Crystal record: Sc2MnAg (P4/mmm)

This crystal was built from Sc2FeAg (P4/mmm) by replacing Fe by Mn.

We optimised the atoms and lattice with plane-wave PBEsol in VASP, keeping the symmetry. We then ran r2SCAN (GPAW) on the result. For comparison we relaxed it with the machine-learned potential SevenNet-0.

Computing times, on virtual CPUs of a shared Intel Xeon server
Method | k-points | One run
PBEsol (VASP) | 13×13×6 | not given
r2SCAN (GPAW) | 13×13×6 | 4.1 min on 8 CPUs
TM (VASP) | 13×13×6 | not given
RPA@PBEsol (VASP) | n/a | not given
SevenNet-0 | n/a | under 1 s on 1 CPU
PBEsol+DMFT (w2dynamics) | 18×18×8 | not given
One run is the wall time to compute the 4-atom cell from scratch, at fixed geometry with those k-points, plus any analysis of its bands, orbitals and charges, which differs between methods. The RPA's time for a cell covers about twenty starts of its program, on the primitive cell and several k-meshes, which count as one run. DMFT's k-points and times are for primitive cells, which can have fewer atoms, and one run covers its bands and all the iterations of its loop.

The formation energy's elemental references include antiferromagnetic fcc Mn. The Fermi velocity is from interpolated bands, which at times puts it 10 to 20% too low. The density of states is a broadened average over interpolated bands, and can be 20% or more from the value at the Fermi level itself. Bulk Sc2MnAg was computed with parallel spins. At its relaxed geometry under PBEsol, the lower of two antiparallel starts ends within 15 meV per magnetic atom, so the true order is left open.

The crystal is tetragonal (P4/mmm). Its primitive cell in POSCAR format:
Sc2MnAg
1.0
3.1414 0 0
0 3.1414 0
0 0 7.015
Sc Mn Ag
2 1 1
Direct
0 0 0.2179
0 0 0.7821
0.5 0.5 0
0.5 0.5 0.5

Property | Method and value
Formation energy (eV/atom) | PBEsol gives −0.132, SevenNet-0 gives −0.171
Spin moment per atom (μB) | PBEsol gives 0.23, r2SCAN gives 0.49
Volume per atom (Å³) | PBEsol gives 17.31, SevenNet-0 gives 18.93
Bulk modulus (GPa) | SevenNet-0 gives 54
Density of states at E_F (states/eV per atom) | PBEsol gives 0.92, r2SCAN gives 0.88
Mean Fermi velocity (10⁵ m/s) | PBEsol gives 3.0, r2SCAN gives 3.3

It has no band gap in PBEsol, and the states at the Fermi level are mainly Mn d and Sc d. Dynamical mean-field theory (PBEsol+DMFT in w2dynamics; U = 6 eV and J = 0.76 eV on Mn d) describes the paramagnet at 600 K. Such results depend on U and J. The paramagnet is a metal whose quasiparticles are damped, so its mass enhancement is rough. It has a mass enhancement of 1.9 and unscreened d moments of up to 1.2 μB.

At 0 K, SevenNet-0 finds it unstable, with imaginary vibration in a supercell of 64 atoms (down to 53i cm⁻¹). The RPA's numerical error is about 5 meV per atom in a crystal with a clear gap and 15 in one without (40 in a magnetic metal), or at times three times that, so it doesn't resolve smaller differences. Its formation energies count from magnetic elements whose own energies can be 0.1 to 0.2 eV per atom off. In RPA@PBEsol (VASP), at the PBEsol geometry and so with some strain energy, this crystal's formation energy from the elements is −0.105 eV/atom.